Crystal record: Hf2TaNi (P4/mmm)

The starting structure is a calculated one from the Alexandria database (agm001135138).

How was it computed?
Structure relaxed by r2SCAN in our DFT code. Relaxed separately: the hybrid HSE06 (our DFT code).

Computing times, on virtual CPUs of a shared AMD EPYC server
Method | k-points | One run
r2SCAN (our DFT code) | 12×12×5 | 42 s on 1 CPU
r2SCAN (VASP) | 12×12×5 | not given
r2SCAN (our DFT code, second run) | 12×12×5 | 32 s on 1 CPU
HSE06 (our DFT code) | 10×10×4 | 87 s on 4 CPUs
One run is the wall time to compute the 4-atom cell from scratch, at fixed geometry with those k-points, plus any analysis of its bands, orbitals and charges, which differs between methods.

The properties listed below are for a state with no moment on Ni. The plasma energy is the unscreened one, from the bands' slopes on the Fermi surface, which was sampled on a fine grid of its own, and not on the k-mesh. It is not the plasmon's energy, which is shifted by transitions between bands. Among metals that have been measured, Drude fits to optical data mostly come within 10% of such values for simple and noble metals. They are up to about 40% lower for transition metals and their compounds, and lower still for strongly correlated ones. The mean over directions is a root mean square. Spin-orbit coupling can matter with Hf and Ta: in tests on metals with 5d elements, it lowered the plasma energy by 5% typically and 17% at most. The product ρλ of resistivity and mean free path follows from the Fermi surface alone, which was sampled on a fine grid of its own, and not on the k-mesh. It assumes one mean free path λ for all electrons, and gives neither ρ nor λ by itself. The smaller it is, the less resistivity a thin film's or wire's surfaces add. As a guide to real films it is rough: among metals that have been measured, fits to resistivity against thickness match it for some, and are larger for most, at times tenfold. The mean over directions is a harmonic one, and can be far from the value in any one direction: here the values in the basal plane and along c differ by a factor of up to 1.7. Spin-orbit coupling can matter with Hf and Ta: in tests on W and Pt, it raised ρλ by 10 to 25%. HSE06 tends to make a metal's bands too wide and its moments too large, so a GGA is often nearer to measurement.

Where are the atoms?
The crystal is tetragonal (P4/mmm). Its primitive cell in extended XYZ format, in Å:
4
Lattice="3.0902 0 0 0 3.0902 0 0 0 7.5023" pbc="T T T"
Ni 1.545 1.545 3.751
Hf 0 0 2.094
Hf 0 0 5.409
Ta 1.545 1.545 0

What is known of its stability?
At 0 K, r2SCAN finds no imaginary vibration at the zone centre, though PBEsol in our DFT code finds an imaginary vibration in a supercell of 128 atoms, which may only come from too few k-points.

What does the calculation predict?
Property | Method and value
Formation energy (eV/atom) | r2SCAN gives −0.157, HSE06 gives −0.145
Volume per atom (Å³) | r2SCAN gives 17.91, HSE06 gives 18.10
Drude plasma energy (mean over directions), in eV | r2SCAN gives 3.79
Resistivity times mean free path, ρλ (mean over directions), in 10⁻¹⁶ Ω m² | r2SCAN gives 13.8

It has no band gap in r2SCAN. It has none in HSE06 either. PBEsol in our DFT code disagrees on the resistivity times mean free path, ρλ (mean over directions), giving 9.9 × 10⁻¹⁶ Ω m². The machine-learned potential MACE-MPA-0 has no result, as it relaxes the parent to another structure.